BaPbRu2O6 (P42/mcm)

This crystal was built from SrPbRu2O6 (I-42m; itself made from SrRuO3 by substitution) by replacing Sr by Ba, then rearranging the Ba and Pb atoms into a pattern of space group P42/mcm.

Method
The geometry is from PBEsol (GPAW, 800 eV cutoff) under symmetry constraints. Single-point runs followed with the hybrid HSE06 (VASP). Values from the machine-learned potential SevenNet-l3i5 follow a separate relaxation.

Computing times, on virtual CPUs of a shared server
Method | k-points | One run
PBEsol (GPAW) | 5×5×4 | 11 min on 8 CPUs
LAK (VASP) | 5×5×4 | not given
HSE06 (VASP) | 3×3×2 | not given
SevenNet-l3i5 | n/a | 1.7 s on 1 CPU
One run is the wall time to compute the 20-atom cell from scratch, at fixed geometry with those k-points, plus any analysis of its bands, orbitals and charges, which differs between methods.

A machine-learned potential finds that this structure, once disturbed, distorts and gains at least 6 meV per atom. The density of states is a broadened average over interpolated bands, and can be 20% or more from the value at the Fermi level itself. The spins were started parallel, and another order may lie lower.

Structure
data_BaPbRu2O6
_symmetry_space_group_name_H-M 'P42/mcm'
_symmetry_Int_Tables_number 132
_cell_length_a 5.59
_cell_length_b 5.59
_cell_length_c 7.912
_cell_angle_alpha 90
_cell_angle_beta 90
_cell_angle_gamma 90
loop_
_atom_site_label
_atom_site_fract_x
_atom_site_fract_y
_atom_site_fract_z
O1 0.287 0.713 0
O2 0.225 0.225 0
O3 0 0.5 0.25
Ba1 0 0 0.25
Pb1 0.5 0.5 0.25
Ru1 0 0.5 0

Properties
Property | Method and value
Formation energy (eV/atom) | PBEsol gives −1.408, SevenNet-l3i5 gives −1.309
Spin moment per atom (μB) | PBEsol gives 0.30, HSE06 gives 0.40
Volume per atom (Å³) | PBEsol gives 12.36, SevenNet-l3i5 gives 13.11
Density of states within 0.4 eV of E_F (states/eV per atom) | PBEsol gives 0.60

It has no band gap in PBEsol, and the states at the Fermi level are mainly Ru d and O p. LAK in the program VASP disagrees on the density of states within 0.4 eV of E_F, giving 0.29 states/eV per atom.

Stability
At 0 K, SevenNet-l3i5 finds it unstable, with imaginary vibration at the zone centre (down to 85i cm⁻¹). In PBEsol another ordering, of space group I-42m, lies 4 meV/atom lower.